Relaxed structures: Ti8SiC3

In Ti8SiC3, every Ti atom was replaced by Zr, Hf or W. Each began in the structure of Ti8SiC3, and the atoms and the lattice relaxed within its symmetry.

Ti8SiC3 (R-3m), relaxed in rMS-RPBEl (VASP):
{"group": "R-3m", "cell": {"a": 6.2, "c": 16.184}, "sites": [["C", "9d", 0, 0.5, 0.5], ["Si", "3a", 0, 0, 0], ["Ti", "6c", 0, 0, 0.242], ["Ti", "18h", 0.0019, 0.5009, 0.2357]]}

Ti8SiC3 (R-3m), relaxed in r2SCAN+rVV10 (VASP):
{"group": "R-3m", "cell": {"a": 6.17, "c": 16.052}, "sites": [["C", "9d", 0, 0.5, 0.5], ["Si", "3a", 0, 0, 0], ["Ti", "6c", 0, 0, 0.2421], ["Ti", "18h", 0.0025, 0.5012, 0.236]]}

Zr8SiC3 (R-3m), relaxed in PBEsol (GPAW):
{"group": "R-3m", "cell": {"a": 6.656, "c": 17.175}, "sites": [["C", "9d", 0, 0.5, 0.5], ["Si", "3a", 0, 0, 0], ["Zr", "6c", 0, 0, 0.2423], ["Zr", "18h", 0.0013, 0.5006, 0.7623]]}

Zr8SiC3 (R-3m), relaxed in r2SCAN+rVV10 (VASP):
{"group": "R-3m", "cell": {"a": 6.725, "c": 17.304}, "sites": [["C", "9d", 0, 0.5, 0.5], ["Si", "3a", 0, 0, 0], ["Zr", "6c", 0, 0, 0.2422], ["Zr", "18h", 0.0027, 0.5013, 0.7622]]}

Hf8SiC3 (R-3m), relaxed in PBEsol (GPAW):
{"group": "R-3m", "cell": {"a": 6.577, "c": 16.89}, "sites": [["C", "9d", 0, 0.5, 0.5], ["Hf", "6c", 0, 0, 0.2433], ["Hf", "18h", 0.0022, 0.5011, 0.2384], ["Si", "3a", 0, 0, 0]]}

Hf8SiC3 (R-3m), relaxed in r2SCAN+rVV10 (VASP):
{"group": "R-3m", "cell": {"a": 6.596, "c": 16.911}, "sites": [["C", "9d", 0, 0.5, 0.5], ["Hf", "6c", 0, 0, 0.2432], ["Hf", "18h", 0.0012, 0.5006, 0.2385], ["Si", "3a", 0, 0, 0]]}

W8SiC3 (R-3m), relaxed in PBEsol (GPAW):
{"group": "R-3m", "cell": {"a": 6.039, "c": 15.031}, "sites": [["C", "9d", 0, 0.5, 0.5], ["Si", "3a", 0, 0, 0], ["W", "6c", 0, 0, 0.2487], ["W", "18h", 0.0299, 0.5149, 0.2438]]}

W8SiC3 (R-3m), relaxed in rMS-RPBEl (VASP):
{"group": "R-3m", "cell": {"a": 6.059, "c": 15.059}, "sites": [["C", "9d", 0, 0.5, 0.5], ["Si", "3a", 0, 0, 0], ["W", "6c", 0, 0, 0.2489], ["W", "18h", 0.03, 0.515, 0.244]]}

W8SiC3 (R-3m), relaxed in r2SCAN+rVV10 (VASP):
{"group": "R-3m", "cell": {"a": 6.045, "c": 15.022}, "sites": [["C", "9d", 0, 0.5, 0.5], ["Si", "3a", 0, 0, 0], ["W", "6c", 0, 0, 0.2493], ["W", "18h", 0.0307, 0.5153, 0.2445]]}

Zr8SiC3 (R-3m), held on the lattice of Ti8SiC3, relaxed in r2SCAN (VASP):
{"group": "R-3m", "cell": {"a": 6.186, "c": 16.126}, "sites": [["C", "9d", 0, 0.5, 0.5], ["Si", "3a", 0, 0, 0], ["Zr", "6c", 0, 0, 0.2502], ["Zr", "18h", 0.0169, 0.5084, 0.2425]]}

Zr8SiC3 (R-3m), held on the lattice of Ti8SiC3, relaxed in PBEsol (GPAW):
{"group": "R-3m", "cell": {"a": 6.126, "c": 15.97}, "sites": [["C", "9d", 0, 0.5, 0.5], ["Si", "3a", 0, 0, 0], ["Zr", "6c", 0, 0, 0.2504], ["Zr", "18h", 0.0185, 0.5093, 0.2425]]}

Zr8SiC3 (R-3m), held on the lattice of Ti8SiC3, relaxed in r2SCAN+rVV10 (VASP):
{"group": "R-3m", "cell": {"a": 6.17, "c": 16.052}, "sites": [["C", "9d", 0, 0.5, 0.5], ["Si", "3a", 0, 0, 0], ["Zr", "6c", 0, 0, 0.2505], ["Zr", "18h", 0.0179, 0.5089, 0.2428]]}
